Relaxed structures: TiS2

Biaxial strain was applied to a sheet of TiS2 in its plane. Positive strain is tensile. Only the atoms relaxed in the strained cells.

A sheet of TiS2, +1% biaxial strain in its plane, relaxed in r2SCAN (VASP):
3
Lattice="3.4584 0 0 -1.7292 2.995 0 0 0 15.8533" pbc="T T F"
S 1.729 0.998 6.537
Ti 0 0 7.927
S 0 1.997 9.316

A sheet of TiS2, +1% biaxial strain in its plane, relaxed in PBEsol (Quantum ESPRESSO):
3
Lattice="3.3867 0 0 -1.6933 2.933 0 0 0 15.8533" pbc="T T F"
S 1.693 0.978 6.519
Ti 0 0 7.927
S 0 1.955 9.334

A sheet of TiS2, +2% biaxial strain in its plane, relaxed in r2SCAN (VASP):
3
Lattice="3.4926 0 0 -1.7463 3.0247 0 0 0 15.8533" pbc="T T F"
S 1.746 1.008 6.551
Ti 0 0 7.927
S 0 2.016 9.302

A sheet of TiS2, +2% biaxial strain in its plane, relaxed in PBEsol (Quantum ESPRESSO):
3
Lattice="3.4202 0 0 -1.7101 2.962 0 0 0 15.8533" pbc="T T F"
S 1.71 0.987 6.534
Ti 0 0 7.927
S 0 1.975 9.319

A sheet of TiS2, +3% biaxial strain in its plane, relaxed in r2SCAN (VASP):
3
Lattice="3.5269 0 0 -1.7634 3.0543 0 0 0 15.8533" pbc="T T F"
S 1.763 1.018 6.565
Ti 0 0 7.927
S 0 2.036 9.288

A sheet of TiS2, +3% biaxial strain in its plane, relaxed in PBEsol (Quantum ESPRESSO):
3
Lattice="3.4538 0 0 -1.7269 2.991 0 0 0 15.8533" pbc="T T F"
S 1.727 0.997 6.549
Ti 0 0 7.927
S 0 1.994 9.304

A sheet of TiS2, +3% biaxial strain in its plane, relaxed in LDA (GPAW):
3
Lattice="3.4188 0 0 -1.7094 2.9607 0 0 0 15.8533" pbc="T T F"
S 1.709 0.987 6.551
Ti 0 0 7.927
S 0 1.974 9.302
